Relaxed structures: Zn8S3Te5

In Zn8S3Te5, one Zn atom in 16 (site 6 of 8) was replaced by Al or Cu. All runs used one cell of 32 atoms, in which the atoms and the lattice relaxed.

Zn8S3Te5 (Pm), relaxed in r2SCAN (our DFT code):
{"group": "Pm", "cell": {"a": 9.845, "b": 4.135, "c": 9.854, "beta": 92.91}, "sites": [["S", "1a", 0.981, 0, 0.1461], ["S", "1b", 0.2207, 0.5, 0.9021], ["S", "1b", 0.7332, 0.5, 0.3891], ["Te", "1a", 0.3961, 0, 0.2238], ["Te", "1a", 0.4785, 0, 0.6459], ["Te", "1a", 0.9037, 0, 0.7299], ["Te", "1b", 0.1396, 0.5, 0.4759], ["Te", "1b", 0.6537, 0.5, 0.9906], ["Zn", "1a", 0.0928, 0, 0.9331], ["Zn", "1a", 0.1542, 0, 0.3187], ["Zn", "1a", 0.6027, 0, 0.4078], ["Zn", "1a", 0.6709, 0, 0.8368], ["Zn", "1b", 0.3191, 0.5, 0.6854], ["Zn", "1b", 0.4029, 0.5, 0.065], ["Zn", "1b", 0.8525, 0.5, 0.1811], ["Zn", "1b", 0.8982, 0.5, 0.5687]]}

Zn8S3Te5 (Pm), relaxed in PBEsol (our DFT code):
{"group": "Pm", "cell": {"a": 9.769, "b": 4.102, "c": 9.781, "beta": 92.88}, "sites": [["S", "1a", 0.2202, 0, 0.902], ["S", "1a", 0.7328, 0, 0.3888], ["S", "1b", 0.9808, 0.5, 0.146], ["Te", "1a", 0.1396, 0, 0.4763], ["Te", "1a", 0.6538, 0, 0.9911], ["Te", "1b", 0.3963, 0.5, 0.2239], ["Te", "1b", 0.4786, 0.5, 0.6455], ["Te", "1b", 0.9042, 0.5, 0.7299], ["Zn", "1a", 0.319, 0, 0.6857], ["Zn", "1a", 0.4026, 0, 0.0646], ["Zn", "1a", 0.8531, 0, 0.1814], ["Zn", "1a", 0.8975, 0, 0.5685], ["Zn", "1b", 0.0931, 0.5, 0.9333], ["Zn", "1b", 0.1543, 0.5, 0.3187], ["Zn", "1b", 0.603, 0.5, 0.4076], ["Zn", "1b", 0.671, 0.5, 0.8367]]}

Zn8S3Te5 (Pm), relaxed in SG4 (VASP):
{"group": "Pm", "cell": {"a": 9.766, "b": 4.104, "c": 9.782, "beta": 92.92}, "sites": [["S", "1a", 0.9805, 0, 0.1459], ["S", "1b", 0.2196, 0.5, 0.902], ["S", "1b", 0.7323, 0.5, 0.3885], ["Te", "1a", 0.3964, 0, 0.2237], ["Te", "1a", 0.4785, 0, 0.6452], ["Te", "1a", 0.9048, 0, 0.7299], ["Te", "1b", 0.1396, 0.5, 0.4764], ["Te", "1b", 0.6541, 0.5, 0.9913], ["Zn", "1a", 0.0934, 0, 0.934], ["Zn", "1a", 0.1542, 0, 0.3186], ["Zn", "1a", 0.6032, 0, 0.4076], ["Zn", "1a", 0.6711, 0, 0.8365], ["Zn", "1b", 0.3188, 0.5, 0.6863], ["Zn", "1b", 0.4025, 0.5, 0.064], ["Zn", "1b", 0.8537, 0.5, 0.182], ["Zn", "1b", 0.897, 0.5, 0.5683]]}

Zn8S3Te5 (Pm), relaxed in r2SCAN+rVV10 (our DFT code):
{"group": "Pm", "cell": {"a": 9.796, "b": 4.113, "c": 9.808, "beta": 92.85}, "sites": [["S", "1a", 0.9809, 0, 0.1461], ["S", "1b", 0.2203, 0.5, 0.9022], ["S", "1b", 0.7329, 0.5, 0.389], ["Te", "1a", 0.3963, 0, 0.2239], ["Te", "1a", 0.4786, 0, 0.6457], ["Te", "1a", 0.9041, 0, 0.7301], ["Te", "1b", 0.1396, 0.5, 0.476], ["Te", "1b", 0.6541, 0.5, 0.991], ["Zn", "1a", 0.093, 0, 0.9333], ["Zn", "1a", 0.1543, 0, 0.3186], ["Zn", "1a", 0.6028, 0, 0.4076], ["Zn", "1a", 0.6708, 0, 0.8366], ["Zn", "1b", 0.3187, 0.5, 0.6854], ["Zn", "1b", 0.4029, 0.5, 0.0646], ["Zn", "1b", 0.853, 0.5, 0.1813], ["Zn", "1b", 0.8976, 0.5, 0.5687]]}

Zn8S3Te5 (Pm), relaxed in HSE06 (our DFT code):
{"group": "Pm", "cell": {"a": 9.9, "b": 4.155, "c": 9.909, "beta": 92.97}, "sites": [["S", "1a", 0.9811, 0, 0.1459], ["S", "1b", 0.2208, 0.5, 0.9018], ["S", "1b", 0.7332, 0.5, 0.389], ["Te", "1a", 0.396, 0, 0.224], ["Te", "1a", 0.4786, 0, 0.6456], ["Te", "1a", 0.9034, 0, 0.7299], ["Te", "1b", 0.1396, 0.5, 0.4761], ["Te", "1b", 0.6534, 0.5, 0.9907], ["Zn", "1a", 0.0929, 0, 0.933], ["Zn", "1a", 0.1543, 0, 0.3189], ["Zn", "1a", 0.6027, 0, 0.4078], ["Zn", "1a", 0.6707, 0, 0.8368], ["Zn", "1b", 0.3196, 0.5, 0.6852], ["Zn", "1b", 0.4028, 0.5, 0.0654], ["Zn", "1b", 0.8525, 0.5, 0.181], ["Zn", "1b", 0.8984, 0.5, 0.5688]]}

Zn8S3Te5 (Pm), relaxed in LDA (CP2K):
{"group": "Pm", "cell": {"a": 9.698, "b": 4.071, "c": 9.707, "beta": 92.84}, "sites": [["S", "1a", 0.22, 0, 0.9021], ["S", "1a", 0.7328, 0, 0.3888], ["S", "1b", 0.9808, 0.5, 0.1461], ["Te", "1a", 0.1393, 0, 0.4761], ["Te", "1a", 0.6542, 0, 0.9914], ["Te", "1b", 0.3965, 0.5, 0.2237], ["Te", "1b", 0.4785, 0.5, 0.6455], ["Te", "1b", 0.9043, 0.5, 0.7302], ["Zn", "1a", 0.3184, 0, 0.6856], ["Zn", "1a", 0.4026, 0, 0.0641], ["Zn", "1a", 0.8535, 0, 0.1818], ["Zn", "1a", 0.8973, 0, 0.5687], ["Zn", "1b", 0.0933, 0.5, 0.9336], ["Zn", "1b", 0.1544, 0.5, 0.3183], ["Zn", "1b", 0.6034, 0.5, 0.4074], ["Zn", "1b", 0.6708, 0.5, 0.8367]]}

Al substituting for Zn (site 6 of 8) in Zn8S3Te5 (Pm), 1 in 16, relaxed in r2SCAN (our DFT code):
32
Lattice="0 -8.3438 0 9.8691 0 -0.0455 -0.5236 4.1719 9.8553" pbc="T T T"
Zn 3.931 -6.235 0.613
Zn 3.931 -2.109 0.613
S 9.59 -4.172 1.366
S 9.625 0 1.418
Zn 8.309 -6.205 1.779
Zn 8.309 -2.139 1.779
Te 3.805 -4.172 2.193
Te 3.782 0 2.193
Zn 1.362 -4.172 3.061
Al 1.339 0 3.109
S 7.026 -6.247 3.798
S 7.026 -2.097 3.798
Zn 5.793 -4.172 4.016
Zn 5.822 0 4.042
Te 1.119 -6.254 4.666
Te 1.119 -2.09 4.666
Zn 8.53 -2.078 5.573
Zn 8.53 2.078 5.573
Te 4.35 -4.172 6.321
Te 4.37 0 6.335
Zn 2.827 -2.073 6.782
Zn 2.827 2.073 6.782
Te 8.543 -4.172 7.142
Te 8.509 0 7.15
Zn 6.17 -4.172 8.19
Zn 6.158 0 8.237
S 1.694 -2.079 8.875
S 1.694 2.079 8.875
Zn 0.492 -4.172 9.172
Zn 0.442 0 9.185
Te 5.924 -2.104 9.732
Te 5.924 2.104 9.732

Al substituting for Zn (site 6 of 8) in Zn8S3Te5 (Pm), 1 in 16, relaxed in PBEsol (our DFT code):
32
Lattice="0 -8.281 0 9.7896 0 -0.0426 -0.5169 4.1405 9.7787" pbc="T T T"
Zn 3.899 -6.187 0.601
Zn 3.899 -2.094 0.601
S 9.51 -4.141 1.358
S 9.534 0 1.398
Zn 8.259 -6.167 1.77
Zn 8.259 -2.114 1.77
Te 3.78 -4.141 2.176
Te 3.769 0 2.17
Zn 1.354 -4.141 3.037
Al 1.334 0 3.088
S 6.961 -6.202 3.767
S 6.961 -2.079 3.767
Zn 5.744 -4.141 3.986
Zn 5.769 0 4.01
Te 1.11 -6.197 4.641
Te 1.11 -2.084 4.641
Zn 8.454 -2.061 5.532
Zn 8.454 2.061 5.532
Te 4.318 -4.141 6.269
Te 4.338 0 6.283
Zn 2.803 -2.058 6.73
Zn 2.803 2.058 6.73
Te 8.481 -4.141 7.088
Te 8.448 0 7.099
Zn 6.124 -4.141 8.128
Zn 6.112 0 8.177
S 1.676 -2.063 8.804
S 1.676 2.063 8.804
Zn 0.489 -4.141 9.107
Zn 0.442 0 9.121
Te 5.882 -2.089 9.663
Te 5.882 2.089 9.663

Al substituting for Zn (site 6 of 8) in Zn8S3Te5 (Pm), 1 in 16, relaxed in SG4 (VASP):
32
Lattice="0 -8.2873 0 9.7776 0 -0.0409 -0.5146 4.1436 9.7622" pbc="T T T"
Zn 3.891 -6.192 0.594
Zn 3.891 -2.096 0.594
S 9.496 -4.144 1.358
S 9.521 0 1.4
Zn 8.264 -6.172 1.776
Zn 8.264 -2.115 1.776
Te 3.779 -4.144 2.17
Te 3.765 0 2.164
Zn 1.354 -4.144 3.031
Al 1.332 0 3.08
S 6.947 -6.207 3.761
S 6.947 -2.081 3.761
Zn 5.74 -4.144 3.978
Zn 5.767 0 3.998
Te 1.107 -6.203 4.631
Te 1.107 -2.084 4.631
Zn 8.437 -2.062 5.524
Zn 8.437 2.062 5.524
Te 4.31 -4.144 6.256
Te 4.335 0 6.269
Zn 2.798 -2.057 6.718
Zn 2.798 2.057 6.718
Te 8.479 -4.144 7.079
Te 8.443 0 7.091
Zn 6.118 -4.144 8.115
Zn 6.104 0 8.17
S 1.668 -2.064 8.787
S 1.668 2.064 8.787
Zn 0.494 -4.144 9.1
Zn 0.446 0 9.111
Te 5.881 -2.092 9.655
Te 5.881 2.092 9.655

Al substituting for Zn (site 6 of 8) in Zn8S3Te5 (Pm), 1 in 16, relaxed in r2SCAN+rVV10 (our DFT code):
32
Lattice="0 -8.3125 0 9.8096 0 -0.0208 -0.4961 4.1563 9.7805" pbc="T T T"
Zn 3.909 -6.211 0.609
Zn 3.909 -2.101 0.609
S 9.534 -4.156 1.387
S 9.562 0 1.434
Zn 8.284 -6.187 1.782
Zn 8.284 -2.126 1.782
Te 3.791 -4.156 2.182
Te 3.772 0 2.181
Zn 1.362 -4.156 3.045
Al 1.341 0 3.09
S 6.983 -6.223 3.789
S 6.983 -2.089 3.789
Zn 5.764 -4.156 3.989
Zn 5.795 0 4.009
Te 1.125 -6.228 4.638
Te 1.125 -2.084 4.638
Zn 8.482 -2.07 5.555
Zn 8.482 2.07 5.555
Te 4.34 -4.156 6.288
Te 4.365 0 6.3
Zn 2.822 -2.064 6.732
Zn 2.822 2.064 6.732
Te 8.516 -4.156 7.113
Te 8.483 0 7.121
Zn 6.151 -4.156 8.149
Zn 6.141 0 8.199
S 1.698 -2.071 8.813
S 1.698 2.071 8.813
Zn 0.507 -4.156 9.107
Zn 0.461 0 9.12
Te 5.92 -2.097 9.683
Te 5.92 2.097 9.683

Al substituting for Zn (site 6 of 8) in Zn8S3Te5 (Pm), 1 in 16, relaxed in HSE06 (our DFT code):
32
Lattice="0 -8.387 0 9.922 0 -0.0491 -0.5298 4.1935 9.9047" pbc="T T T"
Zn 3.95 -6.267 0.615
Zn 3.95 -2.12 0.615
S 9.644 -4.193 1.371
S 9.69 0 1.432
Zn 8.358 -6.237 1.786
Zn 8.358 -2.15 1.786
Te 3.822 -4.193 2.199
Te 3.786 0 2.201
Zn 1.37 -4.193 3.08
Al 1.348 0 3.127
S 7.061 -6.28 3.813
S 7.061 -2.107 3.813
Zn 5.817 -4.193 4.036
Zn 5.843 0 4.059
Te 1.127 -6.297 4.683
Te 1.127 -2.09 4.683
Zn 8.576 -2.087 5.597
Zn 8.576 2.087 5.597
Te 4.367 -4.193 6.354
Te 4.391 0 6.369
Zn 2.843 -2.082 6.813
Zn 2.843 2.082 6.813
Te 8.589 -4.194 7.172
Te 8.55 0 7.183
Zn 6.202 -4.193 8.228
Zn 6.187 0 8.284
S 1.7 -2.089 8.913
S 1.7 2.089 8.913
Zn 0.493 -4.193 9.219
Zn 0.439 0 9.229
Te 5.95 -2.118 9.781
Te 5.95 2.118 9.781

Al substituting for Zn (site 6 of 8) in Zn8S3Te5 (Pm), 1 in 16, relaxed in LDA (CP2K):
32
Lattice="0 -8.2273 0 9.71 0 -0.0136 -0.4842 4.1136 9.6728" pbc="T T T"
Zn 3.861 -6.148 0.599
Zn 3.861 -2.079 0.599
S 9.438 -4.114 1.381
S 9.46 0 1.416
Zn 8.218 -6.131 1.77
Zn 8.218 -2.097 1.77
Te 3.755 -4.114 2.158
Te 3.743 0 2.153
Zn 1.35 -4.114 3.013
Al 1.333 0 3.059
S 6.911 -6.161 3.75
S 6.911 -2.066 3.75
Zn 5.708 -4.114 3.941
Zn 5.733 0 3.96
Te 1.112 -6.16 4.594
Te 1.112 -2.068 4.594
Zn 8.394 -2.047 5.499
Zn 8.394 2.047 5.499
Te 4.306 -4.114 6.221
Te 4.331 0 6.235
Zn 2.796 -2.043 6.655
Zn 2.796 2.043 6.655
Te 8.436 -4.114 7.042
Te 8.405 0 7.054
Zn 6.097 -4.114 8.072
Zn 6.087 0 8.122
S 1.683 -2.049 8.711
S 1.683 2.049 8.711
Zn 0.508 -4.114 9.01
Zn 0.464 0 9.026
Te 5.867 -2.076 9.592
Te 5.867 2.076 9.592

Cu substituting for Zn (site 6 of 8) in Zn8S3Te5 (Pm), 1 in 16, relaxed in r2SCAN (our DFT code):
32
Lattice="0 -8.1623 0 9.8479 0 0.0198 -0.4571 4.0812 9.8532" pbc="T T T"
Zn 3.923 -6.154 0.66
Zn 3.923 -2.009 0.66
S 9.606 -4.081 1.467
S 9.608 0 1.457
Zn 8.337 -6.151 1.791
Zn 8.337 -2.011 1.791
Te 3.801 -4.081 2.228
Te 3.737 0 2.28
Cu 1.324 0 3.096
Zn 1.369 -4.081 3.151
S 7.063 -6.124 3.841
S 7.063 -2.039 3.841
Zn 5.768 -4.081 4.022
Zn 5.746 0 3.996
Te 1.176 -6.181 4.684
Te 1.176 -1.982 4.684
Zn 8.6 -2.033 5.6
Zn 8.6 2.033 5.6
Te 4.424 -4.081 6.365
Te 4.427 0 6.366
Zn 2.808 -2.04 6.755
Zn 2.808 2.04 6.755
Te 8.58 -4.081 7.207
Te 8.562 0 7.233
Zn 6.221 -4.081 8.238
Zn 6.196 0 8.255
S 1.768 -2.044 8.899
S 1.768 2.044 8.899
Zn 0.473 -4.081 9.224
Zn 0.498 0 9.211
Te 5.977 -2.047 9.793
Te 5.977 2.047 9.793

Cu substituting for Zn (site 6 of 8) in Zn8S3Te5 (Pm), 1 in 16, relaxed in PBEsol (our DFT code):
32
Lattice="0 -8.0874 0 9.7753 0 0.022 -0.4515 4.0437 9.7836" pbc="T T T"
Zn 3.891 -6.1 0.653
Zn 3.891 -1.987 0.653
S 9.537 -4.044 1.46
S 9.541 0 1.451
Zn 8.282 -6.092 1.782
Zn 8.282 -1.995 1.782
Te 3.774 -4.044 2.217
Te 3.702 0 2.274
Zn 1.358 -4.044 3.137
Cu 1.307 0 3.063
S 7.01 -6.068 3.811
S 7.01 -2.02 3.811
Zn 5.728 -4.044 3.993
Zn 5.708 0 3.965
Te 1.17 -6.134 4.654
Te 1.17 -1.953 4.654
Zn 8.534 -2.014 5.559
Zn 8.534 2.014 5.559
Te 4.395 -4.044 6.315
Te 4.398 0 6.315
Zn 2.784 -2.021 6.71
Zn 2.784 2.021 6.71
Te 8.526 -4.044 7.161
Te 8.506 0 7.188
Zn 6.178 -4.044 8.178
Zn 6.151 0 8.196
S 1.755 -2.026 8.835
S 1.755 2.026 8.835
Zn 0.498 0 9.15
Zn 0.475 -4.044 9.159
Te 5.935 -2.029 9.733
Te 5.935 2.029 9.733

Cu substituting for Zn (site 6 of 8) in Zn8S3Te5 (Pm), 1 in 16, relaxed in SG4 (VASP):
32
Lattice="0 -8.0833 0 9.7722 0 0.0226 -0.4506 4.0416 9.7831" pbc="T T T"
Zn 3.889 -6.099 0.648
Zn 3.889 -1.985 0.648
S 9.532 0 1.447
S 9.533 -4.042 1.462
Zn 8.284 -6.087 1.788
Zn 8.284 -1.996 1.788
Te 3.773 -4.042 2.216
Te 3.7 0 2.276
Zn 1.357 -4.042 3.139
Cu 1.302 0 3.056
S 7.005 -6.064 3.809
S 7.005 -2.019 3.809
Zn 5.728 -4.042 3.991
Zn 5.709 0 3.963
Te 1.171 -6.134 4.655
Te 1.171 -1.949 4.655
Zn 8.528 -2.013 5.556
Zn 8.528 2.013 5.556
Te 4.393 -4.042 6.312
Te 4.397 0 6.311
Zn 2.782 -2.02 6.716
Zn 2.782 2.02 6.716
Te 8.53 -4.042 7.16
Te 8.508 0 7.19
Zn 6.179 -4.042 8.175
Zn 6.149 0 8.193
S 1.751 -2.025 8.836
S 1.751 2.025 8.836
Zn 0.479 -4.042 9.163
Zn 0.501 0 9.156
Te 5.936 -2.028 9.736
Te 5.936 2.028 9.736

Cu substituting for Zn (site 6 of 8) in Zn8S3Te5 (Pm), 1 in 16, relaxed in r2SCAN+rVV10 (our DFT code):
32
Lattice="0 -8.1145 0 9.8016 0 0.0253 -0.4494 4.0573 9.8094" pbc="T T T"
Zn 3.905 -6.118 0.655
Zn 3.905 -1.997 0.655
S 9.561 -4.057 1.467
S 9.562 0 1.454
Zn 8.303 -6.113 1.789
Zn 8.303 -2.002 1.789
Te 3.784 -4.057 2.223
Te 3.721 0 2.274
Zn 1.362 -4.057 3.141
Cu 1.319 0 3.076
S 7.03 -6.088 3.827
S 7.03 -2.027 3.827
Zn 5.743 -4.057 4.006
Zn 5.722 0 3.979
Te 1.173 -6.148 4.666
Te 1.173 -1.966 4.666
Zn 8.558 -2.021 5.579
Zn 8.558 2.021 5.579
Te 4.408 -4.057 6.337
Te 4.412 0 6.338
Zn 2.794 -2.028 6.727
Zn 2.794 2.028 6.727
Te 8.548 -4.057 7.182
Te 8.53 0 7.21
Zn 6.196 -4.057 8.203
Zn 6.17 0 8.22
S 1.763 -2.032 8.861
S 1.763 2.032 8.861
Zn 0.478 -4.057 9.183
Zn 0.502 0 9.172
Te 5.957 -2.035 9.757
Te 5.957 2.035 9.757

Cu substituting for Zn (site 6 of 8) in Zn8S3Te5 (Pm), 1 in 16, relaxed in HSE06 (our DFT code):
32
Lattice="0 -8.1758 0 9.9184 0 0.006 -0.4744 4.0879 9.926" pbc="T T T"
Zn 3.955 -6.169 0.661
Zn 3.955 -2.007 0.661
S 9.666 0 1.445
S 9.674 -4.088 1.459
Zn 8.388 -6.163 1.786
Zn 8.388 -2.013 1.786
Te 3.824 -4.088 2.244
Te 3.759 0 2.301
Cu 1.33 0 3.112
Zn 1.382 -4.088 3.156
S 7.109 -6.133 3.855
S 7.109 -2.043 3.855
Zn 5.801 -4.088 4.044
Zn 5.78 0 4.012
Te 1.175 -6.189 4.735
Te 1.175 -1.987 4.735
Zn 8.653 -2.037 5.626
Zn 8.653 2.037 5.626
Te 4.45 -4.088 6.4
Te 4.452 0 6.4
Zn 2.827 -2.043 6.812
Zn 2.827 2.043 6.812
Te 8.626 -4.088 7.25
Te 8.612 0 7.275
Zn 6.255 -4.088 8.29
Zn 6.232 0 8.3
S 1.771 -2.048 8.962
S 1.771 2.048 8.962
Zn 0.461 -4.088 9.294
Zn 0.49 0 9.278
Te 6 -2.048 9.854
Te 6 2.048 9.854

Cu substituting for Zn (site 6 of 8) in Zn8S3Te5 (Pm), 1 in 16, relaxed in LDA (CP2K):
32
Lattice="0 -8.0317 0 9.7071 0 0.0235 -0.4466 4.0158 9.7117" pbc="T T T"
Zn 3.864 -6.056 0.645
Zn 3.864 -1.976 0.645
S 9.47 0 1.437
S 9.471 -4.016 1.452
Zn 8.226 -6.049 1.773
Zn 8.226 -1.983 1.773
Te 3.749 -4.016 2.2
Te 3.682 0 2.253
Cu 1.292 0 3.03
Zn 1.351 -4.016 3.112
S 6.963 -6.026 3.784
S 6.963 -2.006 3.784
Zn 5.673 0 3.935
Zn 5.693 -4.016 3.963
Te 1.159 -6.087 4.621
Te 1.159 -1.944 4.621
Zn 8.473 -2.003 5.521
Zn 8.473 2.003 5.521
Te 4.366 -4.016 6.271
Te 4.369 0 6.27
Zn 2.764 -2.009 6.662
Zn 2.764 2.009 6.662
Te 8.466 -4.016 7.113
Te 8.45 0 7.136
Zn 6.135 -4.016 8.124
Zn 6.113 0 8.137
S 1.743 -2.012 8.772
S 1.743 2.012 8.772
Zn 0.476 -4.016 9.092
Zn 0.496 0 9.085
Te 5.897 -2.013 9.665
Te 5.897 2.013 9.665
